Relaxed structures: YGa2

In YGa2, every Ga atom was replaced by Mg, Ge or Pb. Each began in the structure of YGa2, and the atoms and the lattice relaxed within its symmetry.

YGe2 (P6/mmm), unstable to distortion according to a learned potential, relaxed in PBEsol (VASP):
{"group": "P6/mmm", "cell": {"a": 4.345, "c": 3.839}, "sites": [["Ge", "2d", "1/3", "2/3", 0.5], ["Y", "1a", 0, 0, 0]]}
